Ti4CN3 (Amm2)

Ti4CN3 was modelled from Nb4CN3 (Amm2; itself made from NbN by substitution) by replacing Nb by Ti.

The geometry is from r2SCAN (500 eV cutoff) under symmetry constraints. Values from the hybrid HSE06 and PBEsol follow a separate relaxation.

Computing times, on virtual CPUs of a shared AMD EPYC server
Method | k-points | One run
r2SCAN | 14×8×8 | 1.6 min on 2 CPUs
PBEsol | 14×8×8 | 2 min on 1 CPU
HSE06 | 11×7×7 | 89 s on 8 CPUs
PBEsol+DMFT (w2dynamics) | 14×8×8 | not given
One run is the wall time to compute the 8-atom cell from scratch, at fixed geometry with those k-points, plus any analysis of its bands, orbitals and charges, which differs between methods. DMFT's k-points and times are for primitive cells, which can have fewer atoms, and one run covers its bands and all the iterations of its loop.

r2SCAN tends to overstate a metal's moments. The formation energy's elemental references include diamond-cubic C. HSE06 tends to make a metal's bands too wide and its moments too large, so a GGA is often nearer to measurement. The density of states is a broadened average over interpolated bands, and can be 20% or more from the value at the Fermi level itself. The spins were started parallel, and another order may lie lower.

Property | Method and value
Formation energy (eV/atom) | r2SCAN gives −1.270, HSE06 gives −1.183, PBEsol gives −1.226
Spin moment per atom (μB) | r2SCAN gives 0.21, HSE06 gives 0.26, PBEsol gives 0.08
Volume per atom (Å³) | r2SCAN gives 9.99, HSE06 gives 9.86, PBEsol gives 9.77
Bulk modulus (GPa) | PBEsol gives 262
Density of states at E_F (states/eV per atom) | r2SCAN gives 0.48, HSE06 gives 0.25, PBEsol gives 0.84
Shear modulus (GPa) | PBEsol gives 126

It has no band gap in r2SCAN, and the states at the Fermi level are mainly Ti d. It has none in HSE06 either. Dynamical mean-field theory (PBEsol+DMFT in w2dynamics; U = 4.6 eV and J = 0.57 eV on Ti d; a static U of 6 eV on N p) describes the paramagnet at 600 K. Such results depend on U and J, and some true Mott insulators stay metals. The paramagnet is a Fermi liquid. It has a mass enhancement of 1.2 and no large unscreened d moment.

At 0 K, PBEsol finds no imaginary vibration at the zone centre.

The crystal is orthorhombic (Amm2). Its primitive cell in fractional coordinates:
a, b, c = 2.923, 5.737, 5.737 Å; α, β, γ = 56.18°, 90°, 90°
C 0 0.5863 0.5863
N 0.5 0.8349 0.8349
N 0.5 0.3316 0.3316
N 0 0.081 0.081
Ti 0 0.1682 0.669
Ti 0.5 0.9138 0.4153
Ti 0 0.669 0.1682
Ti 0.5 0.4153 0.9138